Relaxed structures from a DFT study of interstitial Mo in SiC (F-43m)

They can include metastable forms and reference structures, such as a clean host or a free molecule. Learned potentials proposed many of the starting structures, and made any amorphous part.

A periodic cell (C36MoSi36, charge +4), relaxed in r2SCAN:
73
Lattice="0 -4.3567 8.7134 8.7134 0 4.3567 -4.3567 8.7134 0" pbc="T T T"
C 1.112 1.054 1.084
C -1.101 3.261 1.078
Si 0.07 2.222 2.084
Si -2.176 4.37 2.145
Si 2.222 -0.02 2.158
Si 0.02 6.519 2.176
C -1.084 1.06 3.007
C 1.222 -1.242 3.183
C 3.262 1.064 3.27
C 1.099 3.236 3.259
C -1.048 5.376 3.252
C 3.26 5.422 3.27
C 1.085 7.609 3.275
Si 4.346 -0.021 4.347
Si 2.2 2.174 4.325
Si 0.044 4.337 4.328
Si 2.164 6.509 4.345
Si 6.531 2.148 4.376
Si 4.334 4.343 4.369
Si -2.076 6.424 4.351
Si 4.35 8.703 4.372
Si 0.467 -0.476 4.552
Mo -1.092 1.081 4.811
C 3.269 -1.118 5.449
C 5.42 1.082 5.443
C 3.238 3.254 5.44
C -3.268 5.432 5.447
C 1.083 5.423 5.442
C 5.441 5.43 5.42
C 3.267 7.593 5.434
C 1.095 1.062 5.464
C -1.094 3.25 5.467
Si 6.459 -0.085 6.442
Si 4.314 2.167 6.51
Si 2.175 4.36 6.525
Si -0.002 6.503 6.537
Si 4.349 6.497 6.501
Si 0.024 -2.22 6.61
Si 2.221 -0.052 6.597
Si -2.204 4.373 6.609
Si 0.061 2.216 6.696
C 5.307 3.392 7.541
C 5.43 -1.093 7.624
C 3.271 1.092 7.64
C -3.272 3.26 7.649
C -1.076 5.43 7.637
C 3.225 5.489 7.611
C 1.098 -1.109 7.654
C -1.087 1.081 7.652
C 1.13 3.29 7.664
Si 2.202 -2.198 8.728
Si 6.49 -2.188 8.696
Si 0.022 -0.011 8.738
Si 4.338 -0.026 8.698
Si -2.187 2.186 8.738
Si 2.194 2.168 8.744
Si 0.01 4.358 8.741
Si 4.25 4.442 8.712
Si 6.062 2.636 8.917
C 5.448 -3.266 9.816
C 3.283 -1.1 9.809
C 7.631 -1.098 9.821
C 1.101 1.076 9.807
C 5.443 1.095 9.823
C -1.067 3.247 9.797
C 3.266 3.274 9.817
Si 4.346 -2.203 10.895
Si 2.192 -0.01 10.883
Si 2.163 4.353 10.912
Si 4.312 2.206 10.96
Si 6.484 -0.058 11.053
C 7.616 -3.283 11.997
C 5.41 -1.135 12.016

A periodic cell (C36MoSi36, charge +2), relaxed in r2SCAN:
73
Lattice="0 -4.3567 8.7134 8.7134 0 4.3567 -4.3567 8.7134 0" pbc="T T T"
C 1.077 1.063 1.075
C -1.104 3.251 1.077
Si 2.188 0 2.147
Si -0.013 2.167 2.142
Si -2.181 4.383 2.118
Si 2.177 4.333 2.176
Si 0.004 6.528 2.164
C 1.132 -1.144 3.203
C -1.151 1.062 3.172
C 1.069 3.235 3.246
C -1.096 5.429 3.234
C 3.245 1.071 3.26
C 3.258 5.432 3.251
C 1.08 7.611 3.253
Si 0.077 -0.15 4.254
Si 4.336 -0.027 4.333
Si 2.172 2.179 4.327
Si 0.016 4.363 4.312
Si -2.162 6.497 4.346
Si 2.168 6.521 4.333
Si 6.528 2.141 4.367
Si 4.328 4.371 4.353
C 3.268 -1.124 5.431
C 5.408 1.066 5.423
Mo -1.097 1.35 5.433
C 3.221 3.283 5.407
C -1.098 3.354 5.425
C -3.278 5.44 5.428
C 1.085 5.433 5.431
C 5.441 5.454 5.405
C 3.253 7.603 5.415
C 1.162 1.07 5.474
Si 4.266 2.164 6.445
Si -0.001 -2.201 6.542
Si 2.201 -0.064 6.543
Si 6.489 -0.058 6.48
Si -2.204 4.367 6.547
Si 2.199 4.395 6.517
Si -0.007 6.504 6.519
Si 4.345 6.521 6.491
Si 0.374 2.091 6.897
C 5.311 3.365 7.486
C 1.092 -1.123 7.624
C 5.423 -1.116 7.605
C 3.257 1.071 7.614
C -3.263 3.25 7.615
C -1.086 5.429 7.623
C 3.26 5.475 7.609
C -1.042 1.082 7.695
C 1.211 3.366 7.738
Si 6.145 2.082 8.323
Si 2.17 -2.21 8.711
Si 6.508 -2.186 8.697
Si 4.314 -0.059 8.686
Si 0.03 -0.047 8.739
Si -2.173 2.2 8.719
Si -0.002 4.387 8.747
Si 4.316 4.396 8.708
Si 2.25 2.166 8.784
C 5.442 -3.258 9.818
C 3.246 -1.118 9.796
C 7.616 -1.119 9.8
C 1.104 1.072 9.808
C 5.355 1.073 9.755
C -1.078 3.27 9.794
C 3.289 3.287 9.824
Si 4.323 -2.205 10.886
Si 4.342 2.185 10.899
Si 2.167 4.358 10.899
Si 6.443 -0.144 10.977
C 7.617 -3.279 11.98
C 5.386 -1.139 12.025
Si 4.348 4.338 13.058

A periodic cell (C36MoSi36, charge +2, atomic moments summing to 1.5 μB), relaxed in r2SCAN:
73
Lattice="0 -4.3567 8.7134 8.7134 0 4.3567 -4.3567 8.7134 0" pbc="T T T"
Si -4.347 8.703 0.004
C 1.097 1.083 1.082
C -1.089 3.259 1.088
Si 2.205 0.001 2.142
Si -2.171 4.41 2.112
Si 0.02 2.187 2.16
Si 0.016 6.543 2.168
C 1.162 -1.172 3.185
C -1.097 1.091 3.206
C -1.076 5.442 3.238
C 3.245 1.07 3.269
C 1.093 3.267 3.251
C 3.274 5.449 3.258
C 1.088 7.625 3.265
Si 0.143 -0.157 4.212
Si 2.168 2.185 4.329
Si 0.024 4.376 4.321
Si 2.178 6.539 4.344
Si 4.346 -0.016 4.351
Si 6.54 2.107 4.421
Si 4.316 4.368 4.37
Si -2.142 6.497 4.355
C 3.263 -1.101 5.441
C 1.094 1.078 5.438
C -1.088 3.328 5.418
C 3.224 3.273 5.431
C -3.259 5.439 5.437
C 1.089 5.455 5.433
C 5.439 5.46 5.4
C 3.268 7.618 5.436
Mo -1.226 1.08 5.457
C 5.42 1.06 5.467
Si 2.182 -0.022 6.54
Si 6.517 -0.032 6.521
Si 4.3 2.174 6.491
Si -2.178 4.377 6.545
Si 2.192 4.399 6.52
Si 0.003 6.535 6.532
Si 4.345 6.515 6.492
Si 0.033 -2.22 6.569
Si 0.152 2.32 6.677
C 5.335 3.391 7.491
C 1.102 -1.101 7.632
C 5.442 -1.09 7.631
C 3.247 1.095 7.61
C -3.252 3.272 7.614
C -1.08 5.452 7.626
C 3.257 5.477 7.612
C -1.055 1.074 7.704
C 1.163 3.35 7.695
Si 6.417 2.421 8.466
Si 2.193 -2.18 8.717
Si 6.508 -2.191 8.708
Si 0.045 -0.023 8.748
Si 4.34 0.003 8.692
Si -2.183 2.205 8.716
Si 2.212 2.18 8.746
Si -0.001 4.394 8.74
Si 4.316 4.406 8.712
C 5.365 1.173 9.718
C 5.44 -3.258 9.824
C 7.644 -1.174 9.828
C 3.276 -1.086 9.807
C 1.111 1.091 9.81
C -1.071 3.271 9.787
C 3.269 3.296 9.808
Si 4.319 -2.209 10.89
Si 2.194 0.004 10.891
Si 4.35 2.208 10.89
Si 2.173 4.362 10.904
Si 6.565 -0.309 11.205
C 7.628 -3.285 12
C 5.353 -1.2 12.091

A periodic cell (C36MoSi36), relaxed in r2SCAN:
73
Lattice="0 -4.3567 8.7134 8.7134 0 4.3567 -4.3567 8.7134 0" pbc="T T T"
C 1.095 1.082 1.074
C -1.086 3.264 1.083
Si 2.202 0.005 2.14
Si -2.168 4.387 2.133
Si 0.003 2.175 2.161
Si 2.182 4.353 2.183
Si 0.013 6.541 2.164
C 1.166 -1.17 3.184
C -1.104 1.079 3.168
C -1.07 5.444 3.239
C 3.252 1.073 3.259
C 1.088 3.26 3.257
C 3.259 5.447 3.271
C 1.088 7.625 3.264
Si 0.133 -0.158 4.216
Si 4.344 -0.012 4.348
Si 2.18 2.181 4.34
Si 0.016 4.367 4.339
Si 6.536 2.142 4.39
Si 4.324 4.368 4.373
Si -2.143 6.498 4.356
Si 2.176 6.538 4.35
C 3.274 -1.109 5.443
Mo -1.09 1.096 5.442
C 5.418 1.069 5.444
C 3.244 3.279 5.435
C -1.075 3.361 5.436
C -3.264 5.446 5.445
C 1.098 5.458 5.438
C 5.441 5.452 5.416
C 3.265 7.616 5.432
C 1.182 1.087 5.451
Si 0.005 -2.194 6.548
Si 2.191 -0.014 6.539
Si 6.518 -0.017 6.519
Si 4.314 2.171 6.503
Si -2.172 4.369 6.536
Si 2.198 4.395 6.525
Si 0.008 6.532 6.536
Si 4.348 6.515 6.496
Si 0.169 2.318 6.666
C 5.361 3.354 7.534
C 1.094 -1.096 7.624
C 5.438 -1.094 7.626
C 3.264 1.086 7.624
C -3.26 3.27 7.618
C -1.086 5.457 7.63
C 3.263 5.468 7.613
C -1.075 1.084 7.711
C 1.17 3.353 7.702
Si 6.38 2.316 8.552
Si 2.177 -2.178 8.709
Si 6.517 -2.183 8.711
Si 0.017 -0.004 8.723
Si 4.342 -0.008 8.711
Si -2.174 2.192 8.71
Si 2.215 2.178 8.746
Si -4.351 4.347 8.712
Si -0.002 4.392 8.736
Si 4.329 4.398 8.718
C 5.436 -3.261 9.818
C 7.619 -1.183 9.813
C 3.255 -1.098 9.803
C 1.109 1.089 9.81
C 5.35 1.092 9.796
C -1.075 3.276 9.789
C 3.272 3.293 9.817
Si 4.32 -2.204 10.887
Si 4.348 2.19 10.899
Si 2.173 4.367 10.901
Si 6.407 -0.153 11.042
C 7.625 -3.279 11.998
C 5.363 -1.169 12.059

A periodic cell (C36MoSi36, charge +1, atomic moments summing to 0.8 μB), relaxed in r2SCAN:
73
Lattice="0 -4.3567 8.7134 8.7134 0 4.3567 -4.3567 8.7134 0" pbc="T T T"
C 1.093 1.081 1.079
C -1.09 3.266 1.083
Si 2.203 0.006 2.143
Si -2.173 4.398 2.124
Si 0.004 2.181 2.156
Si 2.187 4.351 2.183
Si 0.014 6.54 2.169
C 1.16 -1.162 3.186
C -1.129 1.101 3.179
C -1.077 5.442 3.239
C 3.252 1.075 3.262
C 1.087 3.255 3.254
C 3.264 5.447 3.266
C 1.088 7.625 3.264
Si 0.134 -0.158 4.226
Si 4.345 -0.013 4.346
Si 2.178 2.181 4.337
Si 0.01 4.359 4.329
Si 2.173 6.535 4.347
Si 6.537 2.14 4.392
Si 4.321 4.372 4.372
Si -2.145 6.501 4.356
Si 4.36 8.703 4.356
C 3.273 -1.107 5.442
Mo -1.101 1.132 5.442
C 5.416 1.073 5.443
C -1.107 3.324 5.408
C 3.233 3.281 5.429
C -3.264 5.446 5.441
C 1.088 5.446 5.435
C 5.44 5.46 5.409
C 3.261 7.619 5.433
C 1.171 1.082 5.467
Si 2.2 -0.025 6.549
Si 6.506 -0.02 6.513
Si 4.3 2.175 6.488
Si -2.179 4.362 6.536
Si 2.196 4.398 6.523
Si 0.004 6.526 6.532
Si 4.346 6.52 6.494
Si 0.013 -2.2 6.556
Si 0.217 2.247 6.749
C 5.336 3.378 7.507
C 1.099 -1.101 7.63
C 5.438 -1.096 7.623
C 3.264 1.09 7.623
C -3.256 3.266 7.62
C -1.083 5.446 7.625
C 3.26 5.477 7.613
C -1.051 1.09 7.716
C 1.181 3.362 7.713
Si 6.336 2.307 8.48
Si 2.183 -2.184 8.711
Si 6.515 -2.182 8.709
Si 0.034 -0.016 8.738
Si 4.344 -0.009 8.699
Si -2.174 2.201 8.718
Si 0.001 4.396 8.742
Si 4.322 4.407 8.714
Si 2.226 2.178 8.758
C 5.441 -3.256 9.822
C 7.624 -1.167 9.822
C 3.264 -1.095 9.803
C 1.113 1.088 9.814
C 5.372 1.115 9.763
C -1.072 3.276 9.793
C 3.28 3.294 9.818
Si 4.323 -2.201 10.889
Si 4.353 2.193 10.899
Si 2.175 4.366 10.904
Si 6.447 -0.176 11.066
C 7.626 -3.277 11.997
C 5.366 -1.162 12.061

A periodic cell (C36MoSi36, charge +3, atomic moments summing to 0.8 μB), relaxed in r2SCAN:
73
Lattice="0 -4.3567 8.7134 8.7134 0 4.3567 -4.3567 8.7134 0" pbc="T T T"
C 1.078 1.064 1.079
C -1.108 3.244 1.08
Si 2.187 -0.007 2.147
Si -0.004 2.171 2.142
Si -2.185 4.378 2.119
Si 2.18 4.335 2.174
Si 0.003 6.53 2.161
C 1.125 -1.143 3.207
C -1.132 1.053 3.206
C 1.067 3.24 3.245
C -1.101 5.432 3.229
C 3.245 1.067 3.26
C 3.259 5.432 3.251
C 1.081 7.608 3.253
Si 0.065 -0.156 4.265
Si 4.338 -0.03 4.332
Si 2.168 2.178 4.314
Si 0.031 4.394 4.295
Si 4.327 4.363 4.349
Si -2.164 6.5 4.342
Si 2.171 6.524 4.333
Si 4.347 8.701 4.348
Si 6.526 2.139 4.364
C 3.265 -1.124 5.428
C 5.413 1.064 5.428
Mo -1.1 1.515 5.43
C 3.209 3.274 5.4
C -1.103 3.427 5.423
C -3.284 5.446 5.424
C 1.09 5.437 5.433
C 5.439 5.448 5.404
C 3.258 7.606 5.419
C 1.125 1.055 5.457
Si 4.255 2.164 6.431
Si -0.004 -2.201 6.543
Si 2.204 -0.076 6.544
Si 6.488 -0.069 6.478
Si 2.197 4.389 6.518
Si -0.009 6.504 6.518
Si 4.346 6.517 6.493
Si -2.222 4.4 6.563
Si 0.428 2.029 6.953
C 5.301 3.354 7.476
C 1.09 -1.126 7.624
C 5.425 -1.118 7.606
C 3.258 1.071 7.615
C -3.26 3.255 7.617
C -1.083 5.432 7.627
C 3.262 5.471 7.609
C -1.062 1.063 7.661
C 1.222 3.356 7.748
Si 6.094 2.026 8.274
Si 2.173 -2.21 8.717
Si 6.507 -2.192 8.694
Si 0.03 -0.06 8.744
Si 4.314 -0.072 8.684
Si -2.182 2.199 8.721
Si 0 4.38 8.747
Si 4.318 4.39 8.706
Si 2.263 2.168 8.8
C 5.445 -3.262 9.817
C 3.252 -1.117 9.801
C 7.614 -1.1 9.797
C 1.1 1.072 9.803
C 5.389 1.062 9.772
C -1.078 3.261 9.788
C 3.302 3.281 9.831
Si 4.327 -2.211 10.888
Si 4.345 2.188 10.912
Si 2.17 4.354 10.901
Si 6.452 -0.15 10.966
C 7.616 -3.277 11.979
C 5.391 -1.141 12.02

A periodic cell (C36MoSi36, charge +2), relaxed in r2SCAN:
73
Lattice="0 -4.3567 8.7134 8.7134 0 4.3567 -4.3567 8.7134 0" pbc="T T T"
C 1.05 1.088 1.077
C -1.048 3.311 1.098
Si 2.116 -0.011 2.136
Si 0.013 2.194 2.181
Si -2.158 4.374 2.178
Si 2.17 4.365 2.196
Si -0.012 6.499 2.159
C 3.181 1.114 3.191
C 1.071 -1.107 3.27
C 1.086 3.273 3.273
C -1.088 5.435 3.266
C 3.251 5.464 3.266
C 1.079 7.583 3.251
C -1.006 1.118 3.351
Si 4.099 -0.169 4.068
Si 6.622 2.333 4.262
Si 4.352 4.396 4.336
Si -2.232 6.469 4.342
Si 0.043 -0.011 4.41
Si 8.696 0.003 4.358
Si -2.173 2.196 4.371
Si 2.169 2.193 4.363
Si -0.014 4.341 4.353
Si 2.158 6.525 4.372
C 3.158 -1.216 5.446
C 5.485 1.523 5.384
C 3.217 3.354 5.426
C 1.069 5.428 5.443
C 5.456 5.431 5.445
C 3.29 7.582 5.45
C 1.103 1.106 5.468
C -1.095 3.276 5.463
C -3.291 5.433 5.475
Mo 4.673 0.14 6.226
Si 2.08 -0.007 6.547
Si -0.005 2.194 6.548
Si -2.206 4.338 6.55
Si 4.372 6.486 6.546
Si 0.006 -2.183 6.554
Si 4.319 2.477 6.577
Si 2.149 4.384 6.551
Si -0.035 6.359 6.568
Si 6.835 -0.176 6.795
C -1.083 1.1 7.631
C 3.288 1.073 7.626
C -3.288 3.262 7.638
C 1.09 3.273 7.635
C 3.266 5.428 7.645
C 5.463 -1.224 7.74
C 1.08 -1.097 7.652
C 5.465 3.348 7.683
C -1.128 5.405 7.672
Si 2.163 -2.182 8.735
Si 0.015 0.026 8.719
Si -2.186 2.177 8.714
Si 2.169 2.201 8.733
Si -0.006 4.337 8.75
Si 6.563 -2.242 8.789
Si 4.367 -0.002 8.832
Si 4.343 4.372 8.761
C 5.436 -3.298 9.845
C 3.249 -1.091 9.823
C 7.637 -1.094 9.831
C 1.113 1.091 9.791
C 5.458 1.116 9.81
C -1.104 3.251 9.815
C 3.255 3.264 9.812
Si 4.355 -2.173 10.889
Si 6.552 0.032 10.882
Si 4.344 2.191 10.904
Si 2.167 4.351 10.918
C 5.435 -1.036 11.934
C 7.61 -3.267 11.991

A periodic cell (C36MoSi36, charge +1, atomic moments summing to 0.6 μB), relaxed in r2SCAN:
73
Lattice="0 -4.3567 8.7134 8.7134 0 4.3567 -4.3567 8.7134 0" pbc="T T T"
C 1.001 1.12 1.038
C -1.105 3.286 1.086
Si 1.887 -0.165 1.983
Si -0.028 2.21 2.184
Si -2.203 4.355 2.178
Si 2.159 4.386 2.181
Si -0.022 6.407 2.18
Mo 4.063 0.171 2.466
C 1.025 -1.122 3.289
C -1.073 1.111 3.292
C 3.184 1.5 3.323
C 1.032 3.332 3.269
C -1.13 5.437 3.287
C 3.281 5.422 3.272
C 1.198 7.503 3.297
Si -0.002 0.023 4.367
Si -2.182 2.196 4.363
Si 6.528 2.194 4.354
Si 2.076 2.336 4.449
Si -0.038 4.383 4.383
Si 4.36 4.369 4.374
Si 2.216 6.481 4.392
Si -2.187 6.552 4.363
Si 4.558 -0.177 4.644
C -3.28 5.457 5.447
C 3.25 -1.127 5.514
C 1.086 1.108 5.451
C 5.501 1.118 5.519
C -1.105 3.278 5.462
C 3.27 3.317 5.485
C 1.081 5.437 5.476
C 5.427 5.443 5.453
C 3.271 7.618 5.461
Si -0.003 -2.161 6.529
Si 2.171 0.023 6.545
Si -0.018 2.187 6.541
Si 4.352 2.207 6.547
Si -2.209 4.36 6.534
Si 4.329 6.505 6.544
Si 4.355 -2.198 6.578
Si 6.577 0.011 6.579
Si 2.175 4.373 6.565
C 1.08 -1.077 7.616
C 5.447 -1.076 7.633
C -1.089 1.089 7.605
C 3.258 1.123 7.605
C -3.3 3.265 7.609
C 1.086 3.265 7.614
C 5.439 3.277 7.633
C -1.126 5.447 7.635
C 3.255 5.441 7.64
Si -0.03 4.348 8.618
Si 2.161 -2.161 8.716
Si 6.556 -2.159 8.701
Si -0.016 0.001 8.699
Si 4.354 0.055 8.675
Si -2.219 2.134 8.664
Si 2.165 2.19 8.709
Si 4.358 4.365 8.714
C 3.24 -0.997 9.746
C -1.131 3.152 9.692
C 5.47 -3.248 9.758
C 7.622 -1.078 9.798
C 1.083 1.086 9.782
C 5.444 1.1 9.792
C 3.269 3.259 9.787
Si 4.413 -1.89 10.82
Si 6.559 0.035 10.87
Si 4.346 2.168 10.884
Si 2.262 4.356 10.889
C 7.605 -3.248 11.971
C 5.495 -1.007 11.991
Si 4.309 4.354 13.04

A periodic cell (C36MoSi36), relaxed in r2SCAN:
73
Lattice="0 -4.3567 8.7134 8.7134 0 4.3567 -4.3567 8.7134 0" pbc="T T T"
Si 0.013 0.017 0.013
C -1.107 3.276 1.148
C 1.089 1.055 1.174
Si 2.205 -0.014 2.22
Si 0.005 2.191 2.215
Si -2.186 4.363 2.212
Si 2.201 4.388 2.199
Si 0.023 6.553 2.21
C 1.082 -1.09 3.269
C -1.076 1.092 3.285
C 3.304 1.113 3.257
C 1.104 3.3 3.257
C -1.066 5.441 3.264
C 3.292 5.459 3.28
C 1.125 7.621 3.254
Si 4.433 0.033 4.315
Si 2.208 2.225 4.319
Si -2.175 6.543 4.274
Si 0.021 -0.002 4.374
Si -2.171 2.179 4.36
Si 6.561 2.2 4.376
Si 0.01 4.367 4.365
Si 4.381 4.371 4.363
Si 2.201 6.547 4.354
C 3.418 -1.054 5.316
C -3.279 5.317 5.341
C 5.486 1.107 5.438
C 1.102 1.16 5.394
C -1.064 3.254 5.445
C 3.297 3.275 5.437
C 1.119 5.437 5.436
C 5.458 5.453 5.463
C 3.275 7.634 5.451
Si 2.382 0.255 6.348
Si -0.222 -2.327 6.384
Si 6.559 0.02 6.536
Si 0.023 2.187 6.544
Si 4.409 2.204 6.516
Si -2.18 4.262 6.538
Si 2.193 4.344 6.526
Si 4.354 6.539 6.535
Si 0.106 6.556 6.523
Mo 1.961 -1.919 6.75
C 5.461 -1.067 7.621
C -1.09 1.116 7.638
C 3.34 1.154 7.628
C 1.125 3.245 7.628
C -3.275 3.264 7.649
C 5.461 3.261 7.619
C 3.261 5.439 7.608
C -0.982 5.356 7.664
C 0.944 -1.01 7.933
Si 6.52 -2.183 8.686
Si 4.372 0.01 8.711
Si -2.178 2.198 8.741
Si 2.203 2.175 8.719
Si 0.05 4.321 8.729
Si 4.35 4.318 8.673
Si -0.09 0.103 8.856
Si 2.309 -2.28 8.979
C 5.473 -3.274 9.81
C 7.572 -1.075 9.764
C 1.114 1.129 9.835
C 5.458 1.1 9.811
C -1.069 3.263 9.83
C 3.273 3.257 9.799
C 3.335 -1.059 9.876
Si 4.42 -2.165 10.919
Si 6.542 0.018 10.9
Si 4.362 2.184 10.892
Si 2.184 4.325 10.886
C 7.58 -3.301 11.999
C 5.489 -1.073 12.004

A periodic cell (C72MoSi72, charge +4), relaxed in r2SCAN:
145
Lattice="-8.7134 -6.535 6.535 -8.7134 -6.535 -6.535 8.7134 -6.535 6.535" pbc="T T T"
Si -6.54 -6.525 -4.343
C -5.444 -9.803 -3.256
C -7.624 -7.626 -3.261
C -5.45 -5.436 -3.265
Si -13.069 -10.885 -2.171
Si -10.891 -8.729 -2.168
Si -6.535 -8.71 -2.184
Si -8.704 -6.542 -2.168
Si -4.354 -6.51 -2.188
C -14.156 -11.971 -1.074
C -9.799 -11.979 -1.081
C -11.978 -9.808 -1.08
C -7.639 -9.789 -1.094
C -3.25 -9.816 -1.095
C -9.819 -7.619 -1.096
C -5.459 -7.602 -1.095
C -3.265 -5.443 -1.084
Si -6.601 -10.964 -0.098
Si -4.288 -8.641 -0.099
Si 0.007 -13.062 0.017
Si -13.077 -13.044 0.037
Si -10.894 -10.897 0.007
Si -2.13 -10.89 -0.025
Si -8.759 -8.715 -0.024
Si 0.005 -8.708 0.007
Si -6.533 -6.482 -0.027
Si -2.166 -6.519 -0.004
Si -4.353 -4.35 -0.002
Si -0.014 -4.357 0.035
Si -2.179 -2.194 0.003
C -5.443 -9.804 0.834
C -3.125 -12.124 1.004
C -7.764 -7.48 1.005
C -9.796 -14.157 1.104
C -5.438 -14.162 1.096
C -14.163 -14.148 1.103
C -11.977 -11.975 1.104
C -7.62 -11.981 1.093
C 1.087 -11.976 1.1
C -9.798 -9.798 1.099
C -1.092 -9.808 1.098
C -3.269 -7.624 1.092
C 1.087 -7.63 1.104
C -5.451 -5.443 1.096
C -1.093 -5.448 1.105
C -3.266 -3.271 1.095
C 1.105 -3.288 1.102
C -1.036 -1.147 1.078
Si -13.078 -15.236 2.195
Si -8.708 -15.249 2.185
Si -2.07 -13.183 2.181
Si -10.893 -13.07 2.187
Si -6.551 -13.1 2.156
Si -13.07 -10.887 2.187
Si -8.738 -10.912 2.158
Si 0.01 -10.886 2.186
Si -10.9 -8.718 2.187
Si -2.15 -8.692 2.158
Si 2.181 -8.718 2.186
Si -4.338 -6.504 2.155
Si 0.004 -6.534 2.187
Si -2.181 -4.356 2.186
Si 2.189 -4.37 2.195
Si 0.027 -2.208 2.192
Si -3.88 -11.369 2.377
Si -7.011 -8.234 2.38
Mo -5.445 -9.801 2.643
C -9.799 -16.332 3.271
C -5.445 -16.337 3.276
C -11.982 -14.154 3.279
C -7.615 -14.155 3.276
C -3.261 -14.167 3.269
C -9.794 -11.98 3.274
C -5.432 -11.979 3.28
C -1.086 -11.991 3.269
C -11.974 -9.808 3.271
C -7.618 -9.79 3.282
C -3.27 -9.815 3.282
C 1.086 -9.797 3.271
C -9.803 -7.614 3.27
C -5.457 -7.625 3.28
C -1.095 -7.625 3.274
C 3.274 -7.635 3.271
C -3.274 -5.45 3.276
C 1.093 -5.451 3.28
C -1.09 -3.272 3.272
Si -10.878 -15.24 4.349
Si 2.179 -6.56 4.347
Si -0.011 -4.364 4.35
Si -8.712 -17.41 4.366
Si -6.534 -15.254 4.364
Si -8.727 -13.088 4.355
Si -4.322 -13.119 4.422
Si -10.895 -10.896 4.357
Si -2.132 -10.929 4.421
Si 2.178 -10.878 4.353
Si -8.757 -8.676 4.422
Si 0.006 -8.709 4.356
Si 4.36 -8.728 4.354
Si -6.568 -6.486 4.422
Si -2.162 -6.516 4.355
Si 4.359 -4.361 4.351
Si -6.585 -10.946 4.522
Si -4.304 -8.659 4.521
C 1.082 -11.96 5.436
C 5.456 -7.645 5.436
C 3.283 -5.468 5.44
C -7.625 -16.332 5.455
C -9.804 -14.161 5.453
C -5.447 -14.169 5.461
C -7.655 -12.021 5.491
C -3.269 -11.982 5.469
C -9.8 -9.817 5.453
C -5.444 -9.802 5.48
C -1.089 -9.788 5.452
C 3.269 -9.803 5.451
C -7.62 -7.622 5.469
C -3.235 -7.584 5.49
C 1.09 -7.627 5.451
Si 0.003 -10.876 6.537
Si 2.178 -8.72 6.533
Si -0.009 -6.55 6.531
Si 4.358 -6.588 6.508
Si -6.541 -17.413 6.553
Si -4.349 -15.262 6.553
Si -6.526 -13.096 6.573
Si -2.183 -13.078 6.552
Si -4.344 -10.905 6.581
Si -6.545 -8.7 6.581
Si -2.162 -8.712 6.57
C -5.445 -16.338 7.632
C -3.263 -14.164 7.635
C -5.44 -11.992 7.639
C -1.14 -11.923 7.613
C -3.281 -9.781 7.636
C 1.09 -9.799 7.629
Si -4.35 -13.08 8.728
Si -0.106 -12.957 8.716
Si -2.203 -10.862 8.727
Si 2.182 -10.878 8.716
Si 4.356 -8.727 8.716
C -3.265 -11.979 9.809
C 1.085 -11.973 9.804
Si -2.185 -13.063 10.902
C -1.07 -11.986 11.974
